Relaxed structures: BaFeO3

In BaFeO3, a fraction x of the Ba atoms was replaced by Sr. Every composition used one cell of 10 atoms with 2 of these sites, and the atoms and the lattice relaxed.

BaFeO3 (Pm-3m), spin-polarized, relaxed in SCAN+rVV10 (VASP):
{"group": "Pm-3m", "cell": {"a": 3.926}, "sites": [["Ba", "1a", 0, 0, 0], ["Fe", "1b", 0.5, 0.5, 0.5], ["O", "3c", 0, 0.5, 0.5]]}

BaSrFe2O6 (Fm-3m), spin-polarized, relaxed in LDA (Quantum ESPRESSO):
{"group": "Fm-3m", "cell": {"a": 7.604}, "sites": [["Ba", "4b", 0, 0, 0.5], ["Fe", "8c", 0.25, 0.25, 0.25], ["O", "24d", 0, 0.25, 0.25], ["Sr", "4a", 0, 0, 0]]}

BaSrFe2O6 (Fm-3m), spin-polarized, relaxed in SCAN+rVV10 (VASP):
{"group": "Fm-3m", "cell": {"a": 7.752}, "sites": [["Ba", "4b", 0, 0, 0.5], ["Fe", "8c", 0.25, 0.25, 0.25], ["O", "24d", 0, 0.25, 0.25], ["Sr", "4a", 0, 0, 0]]}

BaSrFe2O6 (Fm-3m), spin-polarized, relaxed in HSE06 (our DFT code):
{"group": "Fm-3m", "cell": {"a": 7.78}, "sites": [["Ba", "4b", 0, 0, 0.5], ["Fe", "8c", 0.25, 0.25, 0.25], ["O", "24d", 0, 0.25, 0.25], ["Sr", "4a", 0, 0, 0]]}

SrFeO3 (Pm-3m), spin-polarized, relaxed in SCAN+rVV10 (VASP):
{"group": "Pm-3m", "cell": {"a": 3.818}, "sites": [["Fe", "1b", 0.5, 0.5, 0.5], ["O", "3c", 0, 0.5, 0.5], ["Sr", "1a", 0, 0, 0]]}
